Computed properties of Ta6AgAu3 (Amm2)

Ta6AgAu3 was modelled from Ta3Cu2 (I4/mmm) by replacing Cu by Ag, then replacing 75% of the Ag by Au in an ordered pattern.

The DFT code relaxed the cell in r2SCAN, with the DFT code's soft PAW datasets, plane waves to 500 eV, Gaussian smearing of 0.1 eV. A copy was also relaxed with the machine-learned potential SevenNet-l3i5.

Computing times, on virtual CPUs of a shared AMD EPYC server
Method | k-points | One run
r2SCAN | 7×7×7 | 2.9 min on 1 CPU
SevenNet-l3i5 | n/a | under 1 s on 1 CPU
One run is the wall time to compute the 10-atom cell from scratch, at fixed geometry with those k-points, plus any analysis of its bands, orbitals and charges, which differs between methods.

The density of states is a broadened average over interpolated bands, and can be 20% or more from the value at the Fermi level itself.

data_Ta6AgAu3
_symmetry_space_group_name_H-M 'Amm2'
_symmetry_Int_Tables_number 38
_cell_length_a 4.772
_cell_length_b 4.772
_cell_length_c 15.4
_cell_angle_alpha 90
_cell_angle_beta 90
_cell_angle_gamma 90
loop_
_atom_site_label
_atom_site_fract_x
_atom_site_fract_y
_atom_site_fract_z
Au1 0 0 0.1984
Ag1 0.5 0 0.7024
Au2 0.5 0 0.3006
Au3 0 0 0.8
Ta1 0 0 0.9992
Ta2 0.5 0 0.5011
Ta3 0 0 0.3976
Ta4 0.5 0 0.9002
Ta5 0.5 0 0.1
Ta6 0 0 0.6005

Property | r2SCAN | SevenNet-l3i5
Formation energy (eV/atom) | −0.094 | −0.086
Volume per atom (Å³) | 17.53 | 18.09
Bulk modulus (GPa) | 202 | 174
Density of states within 0.4 eV of E_F (states/eV per atom) | 0.56 | n/a
Shear modulus (GPa) | 73 | 38
Debye temperature from elasticity (K) | 268 | 195

It has no band gap in r2SCAN, and the states at the Fermi level are mainly Ta d.

At 0 K, PBEsol in a DFT program finds no imaginary vibration at the zone centre. Its r2SCAN energy of mixing from Ta3Ag2 and Ta3Au2 in the I4/mmm structure is −6 meV/atom.